Relaxed structures: TiI2O7

In TiI2O7, one O atom in 28 (site 1 of 4) was replaced by N or Se. All runs used one cell of 40 atoms, in which the atoms and the lattice relaxed.

TiI2O7 (Cmc21), relaxed in PBEsol:
{"group": "Cmc2_1", "cell": {"a": 10.252, "b": 7.906, "c": 7.145}, "sites": [["I", "8b", 0.2419, 0.2964, 0.7367], ["O", "4a", 0, 0.0756, 0.7362], ["O", "8b", 0.1358, 0.1723, 0.0426], ["O", "8b", 0.1367, 0.1742, 0.4318], ["O", "8b", 0.1691, 0.4959, 0.2378], ["Ti", "4a", 0, 0.0043, 0.4986]]}

N substituting for O (site 1 of 4) in TiI2O7 (Cmc21), 1 in 28, spin-polarized, relaxed in PBEsol:
40
Lattice="0 -7.8631 0.0003 -5.1184 3.9318 -7.1719 5.1184 -3.9314 -7.1717" pbc="T T T"
O 0 -7.264 -12.635
O -1.399 -1.367 -11.245
O 1.399 -1.367 -11.245
Ti 0 -0.003 -10.861
O -1.4 -6.489 -10.454
O 1.4 -6.489 -10.454
O 3.391 -7.889 -9.057
I 2.647 -6.243 -9.059
O 0 -0.595 -9.086
O -3.391 -0.026 -9.057
I -2.647 1.62 -9.059
O -1.727 -3.957 -9.041
O 1.727 -3.957 -9.041
I -2.472 -2.311 -9.038
I 2.472 -2.311 -9.038
O -1.401 -6.487 -7.666
O 1.401 -6.487 -7.666
O 3.718 -10.42 -7.643
O -3.718 -2.557 -7.643
Ti 0 -0.001 -7.296
O 3.719 -5.299 -6.853
O -1.384 -1.368 -6.85
O 1.384 -1.368 -6.85
O -3.719 2.565 -6.853
I 2.637 -9.486 -5.463
O 3.393 -7.849 -5.463
N 0 -7.234 -5.462
I -2.465 -5.563 -5.463
I 2.465 -5.563 -5.463
O -1.706 -3.925 -5.463
O 1.706 -3.925 -5.463
I -2.637 -1.623 -5.463
O -3.393 0.015 -5.463
O -1.384 -1.368 -4.076
O 1.384 -1.368 -4.076
Ti 0 0 -3.631
O -1.401 -6.486 -3.259
O 1.401 -6.486 -3.259
O 0 -0.595 -1.84
Ti 0 -0.003 -0.066

Se substituting for O (site 1 of 4) in TiI2O7 (Cmc21), 1 in 28, relaxed in PBEsol:
{"group": "Imm2", "cell": {"a": 10.456, "b": 14.822, "c": 8.037}, "sites": [["I", "4c", 0.2458, 0, 0.8028], ["I", "4c", 0.2497, 0.5, 0.7998], ["I", "8e", 0.2463, 0.255, 0.6902], ["O", "2a", 0, 0, 0.0727], ["O", "4c", 0.1745, 0, 0.5002], ["O", "4c", 0.1794, 0.5, 0.5048], ["O", "4d", 0, 0.2447, 0.9285], ["O", "8e", 0.1315, 0.4053, 0.8299], ["O", "8e", 0.1321, 0.0987, 0.8365], ["O", "8e", 0.1359, 0.1493, 0.1746], ["O", "8e", 0.1389, 0.3396, 0.1599], ["O", "8e", 0.1745, 0.2589, 0.4862], ["Se", "2b", 0, 0.5, 0.1654], ["Ti", "4d", 0, 0.1199, 0.0038], ["Ti", "4d", 0, 0.3602, 0.9864]]}

Se substituting for O (site 1 of 4) in TiI2O7 (Cmc21), 1 in 28, relaxed in r2SCAN:
{"group": "Imm2", "cell": {"a": 10.49, "b": 14.954, "c": 8.309}, "sites": [["I", "4c", 0.2439, 0, 0.1885], ["I", "4c", 0.2447, 0.5, 0.189], ["I", "8e", 0.2468, 0.2568, 0.3213], ["O", "2a", 0, 0, 0.9294], ["O", "4c", 0.177, 0, 0.4997], ["O", "4c", 0.1813, 0.5, 0.4966], ["O", "4d", 0, 0.2445, 0.0669], ["O", "8e", 0.1306, 0.406, 0.1629], ["O", "8e", 0.1317, 0.0967, 0.1577], ["O", "8e", 0.1365, 0.1499, 0.8314], ["O", "8e", 0.1409, 0.3368, 0.8456], ["O", "8e", 0.1771, 0.2608, 0.5167], ["Se", "2b", 0, 0.5, 0.8376], ["Ti", "4d", 0, 0.1189, 0.996], ["Ti", "4d", 0, 0.3587, 0.0086]]}
